Computed properties of Nb3CoIr2Al6 (Cmmm)

Nb3CoIr2Al6 was built from TiCoAl2 (P4/mmm) by replacing 66.7% of the Co by Ir in an ordered pattern, then replacing Ti by Nb.

Our DFT code relaxed the cell in r2SCAN, with our DFT code's soft PAW datasets, plane waves to 500 eV, Gaussian smearing of 0.1 eV. A copy was also relaxed with the hybrid HSE06 (our DFT code), PBEsol (our DFT code) and the machine-learned potential SevenNet-l3i5.

Computing times, on virtual CPUs of a shared AMD EPYC server
Method | k-points | One run
r2SCAN (our DFT code) | 8×8×5 | 1.9 min on 1 CPU
PBEsol (our DFT code) | 8×8×5 | 67 s on 1 CPU
SCAN (VASP) | 8×8×5 | not given
OFR2 (VASP) | 8×8×5 | not given
HSE06 (our DFT code) | 8×8×5 | 1.9 min on 8 CPUs
HISS (our DFT code) | 8×8×5 | 1.7 min on 8 CPUs
SevenNet-l3i5 | n/a | under 1 s on 1 CPU
One run is the wall time to compute the 12-atom cell from scratch, at fixed geometry with those k-points, plus any analysis of its bands, orbitals and charges, which differs between methods.

The properties listed below are for a state with no moment on Co. HSE06 tends to make a metal's bands too wide and its moments too large, so a GGA is often nearer to measurement. The density of states is a broadened average over interpolated bands, and can be 20% or more from the value at the Fermi level itself.

data_Nb3CoIr2Al6
_symmetry_space_group_name_H-M 'Cmmm'
_symmetry_Int_Tables_number 65
_cell_length_a 4.108
_cell_length_b 12.323
_cell_length_c 6.965
_cell_angle_alpha 90
_cell_angle_beta 90
_cell_angle_gamma 90
loop_
_atom_site_label
_atom_site_fract_x
_atom_site_fract_y
_atom_site_fract_z
Al1 0 0.163 0.2852
Al2 0 0.5 0.2877
Nb1 0 0.3335 0
Nb2 0 0 0
Ir1 0 0.3347 0.5
Co1 0 0 0.5

Property | r2SCAN | HSE06 | PBEsol | SevenNet-l3i5
Formation energy (eV/atom) | −0.631 | −0.668 | −0.569 | −0.519
Volume per atom (Å³) | 14.69 | 14.57 | 14.54 | 15.12
Bulk modulus (GPa) | n/a | n/a | 182 | n/a
Density of states within 0.4 eV of E_F (states/eV per atom) | 0.34 | 0.25 | 0.37 | n/a
Shear modulus (GPa) | n/a | n/a | 93 | n/a
Debye temperature from elasticity (K) | n/a | n/a | 453 | n/a

It has no band gap in r2SCAN. It has none in HSE06 or HISS either.

At 0 K, r2SCAN finds no imaginary vibration at the zone centre, though SevenNet-l3i5 finds it unstable against strain.